Relaxed structures: BaTiO3

One point defect at a time was put into BaTiO3: O vacancy (next to 1 Ti); Ba vacancy. The perfect cell has 30 atoms. Its lattice was held, and the atoms relaxed.

A neutral O vacancy (next to 1 Ti) in BaTiO3 (P4mm), 30-atom cell, spin-polarized, relaxed in PBE (VASP):
29
Lattice="-4.2273 -5.6517 0 -4.2273 5.6517 0 0 2.8259 -8.4776" pbc="T T T"
Ba -6.005 5.604 -8.475
O -3.904 -1.43 -7.089
O -3.976 1.433 -7.09
O -3.968 4.22 -7.086
O -3.9 7.081 -7.085
O -6.151 -0.017 -5.662
O -1.928 0.018 -5.669
Ti -3.781 5.653 -5.653
Ti -3.79 -0.001 -5.65
Ba -5.982 2.826 -5.635
Ba -1.756 2.826 -5.599
O -3.948 -1.41 -4.242
O -8.168 1.413 -4.239
O -3.955 1.413 -4.239
O -3.948 4.236 -4.236
Ba -1.756 0 -2.878
Ti -3.781 -2.827 -2.825
Ba -5.982 0 -2.843
O -6.151 2.843 -2.816
Ti -3.79 2.827 -2.828
O -1.928 2.808 -2.809
O -3.9 -4.255 -1.392
O -3.968 -1.395 -1.392
O -3.976 1.393 -1.387
O -3.904 4.256 -1.389
Ba -6.005 -2.778 -0.003
Ti -8.33 0 0
Ti -3.743 0 0
O -1.817 0 0

A neutral Ba vacancy in BaTiO3 (P4mm), 30-atom cell, spin-polarized, relaxed in PBE (VASP):
{"group": "C2", "cell": {"a": 11.303, "b": 8.455, "c": 8.936, "beta": 108.43}, "sites": [["Ba", "2a", 0, 0.9563, 0], ["Ba", "4c", 0.1655, 0.4569, 0.6708], ["Ba", "4c", 0.1685, 0.957, 0.6665], ["O", "2b", 0, 0.2223, 0.5], ["O", "2b", 0, 0.7171, 0.5], ["O", "4c", 0.0829, 0.986, 0.3326], ["O", "4c", 0.0844, 0.7223, 0.8299], ["O", "4c", 0.0845, 0.215, 0.831], ["O", "4c", 0.085, 0.4766, 0.3375], ["O", "4c", 0.1689, 0.7222, 0.1696], ["O", "4c", 0.1698, 0.2149, 0.1695], ["O", "4c", 0.2456, 0.9821, 0.9995], ["O", "4c", 0.2474, 0.7198, 0.4976], ["Ti", "4c", 0.0802, 0.2011, 0.3238], ["Ti", "4c", 0.0824, 0.6882, 0.326], ["Ti", "4c", 0.2477, 0.6925, 0.9991]]}
